Crystal record: DyPdAl2 (Cmcm)

This crystal was built from DyNiAl2 (Cmcm) by replacing Ni by Pd.

PBEsol: plane-wave DFT (our DFT code), gave the structure
HSE06: hybrid DFT (our DFT code), at the PBEsol geometry
MACE-MPA-0: machine-learned potential, relaxed for itself

Computing times, on virtual CPUs of a shared AMD EPYC server
Method | k-points | One run
PBEsol (our DFT code) | 10×10×5 | 1.9 min on 2 CPUs
r2SCAN (VASP) | 10×10×5 | not given
HSE06 (our DFT code) | 8×8×4 | 29 min on 12 CPUs
MACE-MPA-0 | n/a | under 1 s on 1 CPU
One run is the wall time to compute the 8-atom cell from scratch, at fixed geometry with those k-points, plus any analysis of its bands, orbitals and charges, which differs between methods.

PBEsol: Without U the 4f levels lie too near the Fermi level. HSE06: An open 4f shell can settle in one of several states, which need not be the lowest. HSE06 tends to make a metal's bands too wide and its moments too large, so a GGA is often nearer to measurement. The density of states is a broadened average over interpolated bands, and can be 20% or more from the value at the Fermi level itself. Bulk DyPdAl2 was computed with parallel spins. At its relaxed geometry under PBEsol, the lower of two antiparallel starts ends within 15 meV per magnetic atom, so the true order is left open.

The crystal is orthorhombic (Cmcm). Its primitive cell in POSCAR format:
DyPdAl2
1.0
2.1464 -4.9896 0
2.1464 4.9896 0
0 0 6.954
Al Pd Dy
4 2 2
Direct
0.6421 0.3579 0.054
0.3579 0.6421 0.946
0.3579 0.6421 0.554
0.6421 0.3579 0.446
0.2109 0.7891 0.25
0.7891 0.2109 0.75
0.9273 0.0727 0.25
0.0727 0.9273 0.75

Property | Method and value
Formation energy (eV/atom) | PBEsol gives −0.788, MACE-MPA-0 gives −0.795
Spin moment per atom (μB) | PBEsol gives 1.23, HSE06 gives 1.32
Volume per atom (Å³) | PBEsol gives 18.62, MACE-MPA-0 gives 19.21
Bulk modulus (GPa) | MACE-MPA-0 gives 90
Density of states at E_F (states/eV per atom) | PBEsol gives 2.19, HSE06 gives 0.37

It has no band gap in PBEsol, and the states at the Fermi level are mainly Dy f. It has none in HSE06 either.

At 0 K, MACE-MPA-0 finds no imaginary vibration in a supercell of 64 atoms.